Computed properties of MnRhAsBi (P3m1)

This crystal was derived from CoRhAsBi (P3m1; itself made from CoAs by substitution) by replacing Co by Mn.

How was it computed?
The geometry is from PBE (VASP, 500 eV cutoff) under symmetry constraints. Single-point runs followed with SCAN (VASP). Values from the machine-learned potential PET-OMat-S follow a separate relaxation.

Computing times, on virtual CPUs of a shared server
Method | k-points | One run
PBE (VASP) | 12×12×7 | 3.1 min on 2 CPUs
SCAN (VASP) | 12×12×7 | 14 min on 4 CPUs
PET-OMat-S | n/a | under 1 s on 1 CPU
One run is the wall time to compute the 4-atom cell from scratch, at fixed geometry with those k-points, plus any analysis of its bands, orbitals and charges, which differs between methods.

The density of states is a broadened average over interpolated bands, and can be 20% or more from the value at the Fermi level itself. The formation energy's elemental references include antiferromagnetic fcc Mn. The Fermi velocity is from interpolated bands, which at times puts it 10 to 20% too low. The spins were started parallel, and another order may lie lower.

What does the calculation predict?
Property | PBE | PET-OMat-S | SCAN
Formation energy (eV/atom) | −0.088 | −0.092 | n/a
Spin moment per atom (μB) | 1.02 | n/a | 1.07
Volume per atom (Å³) | 19.96 | 19.64 | n/a
Bulk modulus (GPa) | n/a | 73 | n/a
Density of states at E_F (states/eV per atom) | 0.58 | n/a | 0.34
Mean Fermi velocity (10⁵ m/s) | 4.4 | n/a | 6.6

It has no band gap in PBE, and the states at the Fermi level are mainly Rh d and Mn d.

What is known of its stability?
At 0 K, PET-OMat-S finds no imaginary vibration in a supercell of 32 atoms.

Where are the atoms?
data_MnRhAsBi
_symmetry_space_group_name_H-M 'P3m1'
_symmetry_Int_Tables_number 156
_cell_length_a 4.044
_cell_length_b 4.044
_cell_length_c 5.639
_cell_angle_alpha 90
_cell_angle_beta 90
_cell_angle_gamma 120
loop_
_atom_site_label
_atom_site_fract_x
_atom_site_fract_y
_atom_site_fract_z
Mn1 0 0 0.0241
As1 0.3333 0.6667 0.2678
Rh1 0 0 0.4742
Bi1 0.6667 0.3333 0.734